Relaxed structures: La3PSe2

One point defect at a time was put into La3PSe2: Se vacancy; N interstitial. The perfect cell has 24 atoms. Its lattice was held, and the atoms relaxed.

La3PSe2 (P-3m1), relaxed in r2SCAN (our DFT code):
{"group": "P-3m1", "cell": {"a": 4.301, "c": 10.588}, "sites": [["La", "1a", 0, 0, 0], ["La", "2d", "1/3", "2/3", 0.3447], ["P", "1b", 0, 0, 0.5], ["Se", "2d", "1/3", "2/3", 0.8327]]}

La3PSe2 (P-3m1), relaxed in PBEsol (VASP):
{"group": "P-3m1", "cell": {"a": 4.242, "c": 10.425}, "sites": [["La", "1a", 0, 0, 0], ["La", "2d", "1/3", "2/3", 0.3437], ["P", "1b", 0, 0, 0.5], ["Se", "2d", "1/3", "2/3", 0.8322]]}

La3PSe2 (P-3m1), relaxed in vdW-DF2 (VASP):
{"group": "P-3m1", "cell": {"a": 4.406, "c": 10.875}, "sites": [["La", "1a", 0, 0, 0], ["La", "2d", "1/3", "2/3", 0.347], ["P", "1b", 0, 0, 0.5], ["Se", "2d", "1/3", "2/3", 0.8319]]}

A neutral Se vacancy in La3PSe2 (P-3m1), 24-atom cell, relaxed in r2SCAN (our DFT code):
{"group": "P3m1", "cell": {"a": 8.602, "c": 10.588}, "sites": [["La", "1a", 0, 0, 0.3457], ["La", "1b", "1/3", "2/3", 0.6562], ["La", "1c", "2/3", "1/3", 0.9973], ["La", "3d", 0.0007, 0.5004, 0.3445], ["La", "3d", 0.1677, 0.3353, 0.9994], ["La", "3d", 0.3362, 0.1681, 0.656], ["P", "1c", "2/3", "1/3", 0.5031], ["P", "3d", 0.166, 0.3321, 0.5009], ["Se", "1b", "1/3", "2/3", 0.1652], ["Se", "3d", 0.0006, 0.5003, 0.8325], ["Se", "3d", 0.3334, 0.1667, 0.1669]]}

A neutral Se vacancy in La3PSe2 (P-3m1), 24-atom cell, relaxed in PBEsol (VASP):
{"group": "P3m1", "cell": {"a": 8.483, "c": 10.425}, "sites": [["La", "1a", 0, 0, 0.9979], ["La", "1b", "1/3", "2/3", 0.3442], ["La", "1c", "2/3", "1/3", 0.6572], ["La", "3d", 0.1654, 0.3308, 0.6564], ["La", "3d", 0.334, 0.167, 0.3431], ["La", "3d", 0.5017, 0.0034, 0.0003], ["P", "1a", 0, 0, 0.5037], ["P", "3d", 0.0012, 0.5006, 0.5008], ["Se", "1c", "2/3", "1/3", 0.1654], ["Se", "3d", 0.1668, 0.3336, 0.1671], ["Se", "3d", 0.3336, 0.1668, 0.832]]}

A neutral Se vacancy in La3PSe2 (P-3m1), 24-atom cell, relaxed in vdW-DF2 (VASP):
{"group": "P3m1", "cell": {"a": 8.813, "c": 10.875}, "sites": [["La", "1a", 0, 0, 0.3476], ["La", "1b", "1/3", "2/3", 0.6539], ["La", "1c", "2/3", "1/3", 0.9967], ["La", "3d", 0.0007, 0.5003, 0.3468], ["La", "3d", 0.1643, 0.3286, 0.9971], ["La", "3d", 0.3339, 0.167, 0.6557], ["P", "1c", "2/3", "1/3", 0.5035], ["P", "3d", 0.1661, 0.3321, 0.5011], ["Se", "1b", "1/3", "2/3", 0.1638], ["Se", "3d", 0.0012, 0.5006, 0.832], ["Se", "3d", 0.3342, 0.1671, 0.168]]}

A neutral N interstitial in La3PSe2 (P-3m1), 24-atom cell, relaxed in r2SCAN (our DFT code):
{"group": "P3m1", "cell": {"a": 8.602, "c": 10.588}, "sites": [["La", "1a", 0, 0, 0.682], ["La", "1b", "1/3", "2/3", 0.0075], ["La", "1c", "2/3", "1/3", 0.3436], ["La", "3d", 0.1681, 0.3362, 0.3489], ["La", "3d", 0.2953, 0.1477, 0.9887], ["La", "3d", 0.5025, 0.005, 0.6511], ["N", "1a", 0, 0, 0.9193], ["P", "1b", "1/3", "2/3", 0.4998], ["P", "3d", 0.3308, 0.1654, 0.5018], ["Se", "1a", 0, 0, 0.1962], ["Se", "1c", "2/3", "1/3", 0.837], ["Se", "3d", 0.1856, 0.3712, 0.8232], ["Se", "3d", 0.5022, 0.0044, 0.1637]]}

A neutral N interstitial in La3PSe2 (P-3m1), 24-atom cell, relaxed in PBEsol (VASP):
{"group": "P3m1", "cell": {"a": 8.483, "c": 10.425}, "sites": [["La", "1a", 0, 0, 0.6811], ["La", "1b", "1/3", "2/3", 0.0072], ["La", "1c", "2/3", "1/3", 0.3432], ["La", "3d", 0.1683, 0.3366, 0.3472], ["La", "3d", 0.2983, 0.1491, 0.9899], ["La", "3d", 0.5025, 0.005, 0.6523], ["N", "1a", 0, 0, 0.9189], ["P", "1b", "1/3", "2/3", 0.5005], ["P", "3d", 0.3303, 0.1652, 0.5014], ["Se", "1a", 0, 0, 0.1951], ["Se", "1c", "2/3", "1/3", 0.8375], ["Se", "3d", 0.1848, 0.3696, 0.8231], ["Se", "3d", 0.5026, 0.0052, 0.1641]]}

A neutral N interstitial in La3PSe2 (P-3m1), 24-atom cell, relaxed in vdW-DF2 (VASP):
{"group": "P3m1", "cell": {"a": 8.813, "c": 10.875}, "sites": [["La", "1a", 0, 0, 0.6826], ["La", "1b", "1/3", "2/3", 0.0079], ["La", "1c", "2/3", "1/3", 0.3446], ["La", "3d", 0.1681, 0.3362, 0.3502], ["La", "3d", 0.2947, 0.1473, 0.9886], ["La", "3d", 0.5025, 0.005, 0.6493], ["N", "1a", 0, 0, 0.9207], ["P", "1b", "1/3", "2/3", 0.4985], ["P", "3d", 0.3311, 0.1656, 0.502], ["Se", "1a", 0, 0, 0.1984], ["Se", "1c", "2/3", "1/3", 0.8358], ["Se", "3d", 0.1863, 0.3725, 0.822], ["Se", "3d", 0.502, 0.004, 0.1643]]}
